Relaxed structures: CeRu2Si2

Films of CeRu2Si2 with (100) faces were cut to different thicknesses. Each has the bulk's composition, and bare surfaces. The in-plane lattice was held at the bulk's, and all atoms relaxed.

The (100) surface of CeRu2Si2 (I4/mmm), 4.2 Å film, spin-polarized, relaxed in PBEsol (GPAW):
10
Lattice="4.1566 0 0 0 9.6092 0 0 0 15.0774" pbc="T T F"
Si 2.078 1.251 6.12
Si 2.078 8.359 6.12
Ru 0 2.206 6.763
Ru 0 7.403 6.763
Ce 2.078 4.805 7.136
Ce 0 0 7.941
Ru 2.078 2.599 8.315
Ru 2.078 7.01 8.315
Si 0 3.554 8.958
Si 0 6.055 8.958

The (100) surface of CeRu2Si2 (I4/mmm), 6.2 Å film, spin-polarized, relaxed in PBEsol (GPAW):
15
Lattice="4.1566 0 0 0 9.6092 0 0 0 17.1549" pbc="T T F"
Si 2.078 1.276 6.502
Si 2.078 8.334 6.502
Ru 0 2.445 6.566
Ce 2.078 4.805 6.574
Ru 0 7.164 6.566
Ce 0 0 8.577
Ru 2.078 2.45 8.577
Si 0 3.587 8.577
Si 0 6.022 8.577
Ru 2.078 7.159 8.577
Ru 0 2.445 10.589
Ce 2.078 4.805 10.581
Ru 0 7.164 10.589
Si 2.078 1.276 10.652
Si 2.078 8.334 10.652

The (100) surface of CeRu2Si2 (I4/mmm), 8.3 Å film, spin-polarized, relaxed in PBEsol (GPAW):
20
Lattice="4.1566 0 0 0 9.6092 0 0 0 19.2323" pbc="T T F"
Si 2.078 1.351 6.466
Si 2.078 8.258 6.466
Ru 0 2.551 6.588
Ce 2.078 4.805 6.563
Ru 0 7.058 6.588
Ce 0 0 8.388
Ru 2.078 2.465 8.585
Ru 2.078 7.144 8.585
Si 0 3.595 8.678
Si 0 6.014 8.678
Si 2.078 1.209 10.554
Ru 0 2.339 10.647
Ru 0 7.27 10.647
Si 2.078 8.4 10.554
Ce 2.078 4.805 10.844
Ru 2.078 2.253 12.644
Ru 2.078 7.356 12.644
Ce 0 0 12.669
Si 0 3.453 12.766
Si 0 6.156 12.766
